Relaxed structures: V7Cr

In V7Cr, every Cr atom was replaced by Mo, W or Re. Each began in the structure of V7Cr, and the atoms and the lattice relaxed within its symmetry.

V7Cr (I4/mmm), relaxed in LDA (VASP):
{"group": "I4/mmm", "cell": {"a": 4.113, "c": 11.653}, "sites": [["Cr", "2b", 0, 0, 0.5], ["V", "2a", 0, 0, 0], ["V", "4e", 0, 0, 0.2495], ["V", "8g", 0, 0.5, 0.1227]]}

V7Cr (I4/mmm), relaxed in OFR2 (VASP):
{"group": "I4/mmm", "cell": {"a": 4.163, "c": 11.833}, "sites": [["Cr", "2b", 0, 0, 0.5], ["V", "2a", 0, 0, 0], ["V", "4e", 0, 0, 0.2486], ["V", "8g", 0, 0.5, 0.1221]]}

V7Cr (I4/mmm), relaxed in HISS (our DFT code):
{"group": "I4/mmm", "cell": {"a": 4.109, "c": 12.012}, "sites": [["Cr", "2b", 0, 0, 0.5], ["V", "2a", 0, 0, 0], ["V", "4e", 0, 0, 0.241], ["V", "8g", 0, 0.5, 0.1204]]}

V7Cr (I4/mmm), relaxed in AM05 (SIESTA):
{"group": "I4/mmm", "cell": {"a": 4.162, "c": 11.808}, "sites": [["Cr", "2b", 0, 0, 0.5], ["V", "2a", 0, 0, 0], ["V", "4e", 0, 0, 0.2493], ["V", "8g", 0, 0.5, 0.1225]]}

V7Mo (I4/mmm), relaxed in OFR2 (VASP):
{"group": "I4/mmm", "cell": {"a": 4.23, "c": 11.949}, "sites": [["Mo", "2b", 0, 0, 0.5], ["V", "2a", 0, 0, 0], ["V", "4e", 0, 0, 0.2452], ["V", "8g", 0, 0.5, 0.1259]]}

V7Mo (I4/mmm), relaxed in HSE06 (our DFT code):
{"group": "I4/mmm", "cell": {"a": 4.227, "c": 11.9}, "sites": [["Mo", "2b", 0, 0, 0.5], ["V", "2a", 0, 0, 0], ["V", "4e", 0, 0, 0.2424], ["V", "8g", 0, 0.5, 0.1259]]}

V7Mo (I4/mmm), relaxed in HISS (our DFT code):
{"group": "I4/mmm", "cell": {"a": 4.212, "c": 11.853}, "sites": [["Mo", "2b", 0, 0, 0.5], ["V", "2a", 0, 0, 0], ["V", "4e", 0, 0, 0.2413], ["V", "8g", 0, 0.5, 0.1259]]}

V7W (I4/mmm), relaxed in PBEsol (our DFT code):
{"group": "I4/mmm", "cell": {"a": 4.222, "c": 11.926}, "sites": [["V", "2a", 0, 0, 0], ["V", "4e", 0, 0, 0.2473], ["V", "8g", 0, 0.5, 0.1266], ["W", "2b", 0, 0, 0.5]]}

V7W (I4/mmm), relaxed in OFR2 (VASP):
{"group": "I4/mmm", "cell": {"a": 4.236, "c": 11.971}, "sites": [["V", "2a", 0, 0, 0], ["V", "4e", 0, 0, 0.2472], ["V", "8g", 0, 0.5, 0.1265], ["W", "2b", 0, 0, 0.5]]}

V7W (I4/mmm), relaxed in HSE06 (our DFT code):
{"group": "I4/mmm", "cell": {"a": 4.239, "c": 11.91}, "sites": [["V", "2a", 0, 0, 0], ["V", "4e", 0, 0, 0.2456], ["V", "8g", 0, 0.5, 0.1269], ["W", "2b", 0, 0, 0.5]]}

V7W (I4/mmm), relaxed in HISS (our DFT code):
{"group": "I4/mmm", "cell": {"a": 4.335, "c": 11.355}, "sites": [["V", "2a", 0, 0, 0], ["V", "4e", 0, 0, 0.2414], ["V", "8g", 0, 0.5, 0.1272], ["W", "2b", 0, 0, 0.5]]}

V7Re (I4/mmm), relaxed in PBEsol (our DFT code):
{"group": "I4/mmm", "cell": {"a": 4.2, "c": 11.86}, "sites": [["Re", "2b", 0, 0, 0.5], ["V", "2a", 0, 0, 0], ["V", "4e", 0, 0, 0.2465], ["V", "8g", 0, 0.5, 0.1253]]}

V7Re (I4/mmm), relaxed in LDA (VASP):
{"group": "I4/mmm", "cell": {"a": 4.167, "c": 11.762}, "sites": [["Re", "2b", 0, 0, 0.5], ["V", "2a", 0, 0, 0], ["V", "4e", 0, 0, 0.2462], ["V", "8g", 0, 0.5, 0.1258]]}

V7Re (I4/mmm), relaxed in OFR2 (VASP):
{"group": "I4/mmm", "cell": {"a": 4.216, "c": 11.901}, "sites": [["Re", "2b", 0, 0, 0.5], ["V", "2a", 0, 0, 0], ["V", "4e", 0, 0, 0.2462], ["V", "8g", 0, 0.5, 0.125]]}

V7Re (I4/mmm), relaxed in HSE06 (our DFT code):
{"group": "I4/mmm", "cell": {"a": 4.212, "c": 11.854}, "sites": [["Re", "2b", 0, 0, 0.5], ["V", "2a", 0, 0, 0], ["V", "4e", 0, 0, 0.2443], ["V", "8g", 0, 0.5, 0.1253]]}

V7Re (I4/mmm), relaxed in HISS (our DFT code):
{"group": "I4/mmm", "cell": {"a": 4.201, "c": 11.792}, "sites": [["Re", "2b", 0, 0, 0.5], ["V", "2a", 0, 0, 0], ["V", "4e", 0, 0, 0.2435], ["V", "8g", 0, 0.5, 0.1253]]}

V7Re (I4/mmm), relaxed in AM05 (SIESTA):
{"group": "I4/mmm", "cell": {"a": 4.211, "c": 11.9}, "sites": [["Re", "2b", 0, 0, 0.5], ["V", "2a", 0, 0, 0], ["V", "4e", 0, 0, 0.2468], ["V", "8g", 0, 0.5, 0.1251]]}
